Relaxed structures: CaLaNi2S6

In CaLaNi2S6, every Ca atom was replaced by Mg, Sr, Ba or Pb. Each began in the structure of CaLaNi2S6, and the atoms and the lattice relaxed within its symmetry.

CaLaNi2S6 (Fm-3m), unstable to distortion according to a learned potential, relaxed in r2SCAN (VASP):
{"group": "Fm-3m", "cell": {"a": 9.064}, "sites": [["Ca", "4b", 0, 0, 0.5], ["La", "4a", 0, 0, 0], ["Ni", "8c", 0.25, 0.25, 0.25], ["S", "24d", 0, 0.25, 0.25]]}

CaLaNi2S6 (Fm-3m), unstable to distortion according to a learned potential, relaxed in PBE (CP2K):
{"group": "Fm-3m", "cell": {"a": 9.113}, "sites": [["Ca", "4b", 0, 0, 0.5], ["La", "4a", 0, 0, 0], ["Ni", "8c", 0.25, 0.25, 0.25], ["S", "24d", 0, 0.25, 0.25]]}

MgLaNi2S6 (Fm-3m), unstable to distortion according to a learned potential, relaxed in r2SCAN (VASP):
{"group": "Fm-3m", "cell": {"a": 9.018}, "sites": [["La", "4a", 0, 0, 0], ["Mg", "4b", 0, 0, 0.5], ["Ni", "8c", 0.25, 0.25, 0.25], ["S", "24d", 0, 0.25, 0.25]]}

SrLaNi2S6 (Fm-3m), unstable to distortion according to a learned potential, relaxed in r2SCAN (VASP):
{"group": "Fm-3m", "cell": {"a": 9.119}, "sites": [["La", "4a", 0, 0, 0], ["Ni", "8c", 0.25, 0.25, 0.25], ["S", "24d", 0, 0.25, 0.25], ["Sr", "4b", 0, 0, 0.5]]}

BaLaNi2S6 (Fm-3m), unstable to distortion according to a learned potential, relaxed in r2SCAN (VASP):
{"group": "Fm-3m", "cell": {"a": 9.186}, "sites": [["Ba", "4b", 0, 0, 0.5], ["La", "4a", 0, 0, 0], ["Ni", "8c", 0.25, 0.25, 0.25], ["S", "24d", 0, 0.25, 0.25]]}

PbLaNi2S6 (Fm-3m), unstable to distortion according to a learned potential, relaxed in r2SCAN (VASP):
{"group": "Fm-3m", "cell": {"a": 9.109}, "sites": [["La", "4a", 0, 0, 0], ["Ni", "8c", 0.25, 0.25, 0.25], ["Pb", "4b", 0, 0, 0.5], ["S", "24d", 0, 0.25, 0.25]]}

PbLaNi2S6 (Fm-3m), unstable to distortion according to a learned potential, relaxed in PBE (CP2K):
{"group": "Fm-3m", "cell": {"a": 9.16}, "sites": [["La", "4a", 0, 0, 0], ["Ni", "8c", 0.25, 0.25, 0.25], ["Pb", "4b", 0, 0, 0.5], ["S", "24d", 0, 0.25, 0.25]]}

BaLaNi2S6 (Fm-3m), held on the lattice of CaLaNi2S6, spin-polarized, relaxed in PBEsol (VASP):
{"group": "Fm-3m", "cell": {"a": 8.949}, "sites": [["Ba", "4b", 0, 0, 0.5], ["La", "4a", 0, 0, 0], ["Ni", "8c", 0.25, 0.25, 0.25], ["S", "24d", 0, 0.25, 0.25]]}

BaLaNi2S6 (Fm-3m), held on the lattice of CaLaNi2S6, spin-polarized, relaxed in r2SCAN (VASP):
{"group": "Fm-3m", "cell": {"a": 9.065}, "sites": [["Ba", "4b", 0, 0, 0.5], ["La", "4a", 0, 0, 0], ["Ni", "8c", 0.25, 0.25, 0.25], ["S", "24d", 0, 0.25, 0.25]]}
